Relaxed structures: HfSe2

The crystal structure of HfSe2 was changed from octahedral (1T) to pyrite or trigonal prismatic (2H). The composition was held, and the atoms and the lattice relaxed within each structure's symmetry.

HfSe2 (Pa-3), unstable to distortion according to a learned potential, relaxed in PBE+D3(BJ) (VASP):
{"group": "Pa-3", "cell": {"a": 6.536}, "sites": [["Hf", "4a", 0, 0, 0], ["Se", "8c", 0.1477, 0.6477, 0.8523]]}

HfSe2 (P63/mmc), relaxed in PBE+D3(BJ) (VASP):
{"group": "P6_3/mmc", "cell": {"a": 3.632, "c": 12.696}, "sites": [["Hf", "2c", "1/3", "2/3", 0.25], ["Se", "4f", "1/3", "2/3", 0.6179]]}

HfSe2 (P63/mmc), relaxed in rev-vdW-DF2 (CP2K):
{"group": "P6_3/mmc", "cell": {"a": 3.655, "c": 12.892}, "sites": [["Hf", "2c", "1/3", "2/3", 0.25], ["Se", "4f", "1/3", "2/3", 0.6199]]}
